Tetragonal Sr2OPo from first principles

The starting structure is a calculated one, made by putting other elements into a structure from the Materials Project or the Crystallography Open Database, with its cell estimated from like compounds, by learned potentials and a fit to DFT's volumes.

How was it computed?
We optimised the atoms and lattice with plane-wave r2SCAN in our DFT code, keeping the symmetry. We then ran the hybrid HSE06 (VASP) on the result. For comparison we relaxed it with PBEsol (our DFT code) and the machine-learned potential PET-MAD-S 1.6.

Computing times, on virtual CPUs of a shared AMD EPYC server
Method | k-points | One run
r2SCAN (our DFT code) | 6×6×3 | 66 s on 1 CPU
PBEsol (our DFT code) | 6×6×3 | 44 s on 1 CPU
r2SCAN+D3(BJ) (our DFT code) | 6×6×3 | 38 s on 1 CPU
mBEEF (VASP) | 6×6×3 | not given
HSE06 (VASP) | 3×3×2 | not given
RS-DDH (VASP) | 3×3×2 | not given
PET-MAD-S 1.6 | n/a | under 1 s on 1 CPU
One run is the wall time to compute the 8-atom cell from scratch, at fixed geometry with those k-points, plus any analysis of its bands, orbitals and charges, which differs between methods. One run of RS-DDH (VASP) leaves out the run for its permittivity.

Spin-orbit coupling splits the 6p bands of Po by 2 eV or more, so the gaps, masses and densities of states of a method without it are rough.

What does the calculation predict?
Property | Method and value
Band gap (eV) | r2SCAN gives 2.26, HSE06 gives 2.64, PBEsol gives 1.69
Formation energy (eV/atom) | r2SCAN gives −2.383, PBEsol gives −2.158
Volume per atom (Å³) | r2SCAN gives 28.25, PBEsol gives 27.32, PET-MAD-S 1.6 gives 27.84
Mean static permittivity | r2SCAN gives 13.0, PBEsol gives 14.3
Bulk modulus (GPa) | PBEsol gives 44, PET-MAD-S 1.6 gives 47
Harmonic-mean electron mass (m_e) | r2SCAN gives 0.337, PBEsol gives 0.312
Harmonic-mean hole mass (m_e) | r2SCAN gives 0.62, PBEsol gives 0.50

In r2SCAN the gap is direct; the valence edge is mainly Po p and O p; the conduction edge is mainly Sr d.

What is known of its stability?
At 0 K, r2SCAN finds no imaginary vibration at the zone centre.

Where are the atoms?
The crystal is tetragonal, P4/nmm (No. 129, origin choice 1), with a = 4.839 Å, c = 9.654 Å. Its sites are O 2c (1/2, 0, 0.080); Sr 2a (0, 0, 0), 2c (1/2, 0, 0.325); Po 2c (0, 1/2, 0.308).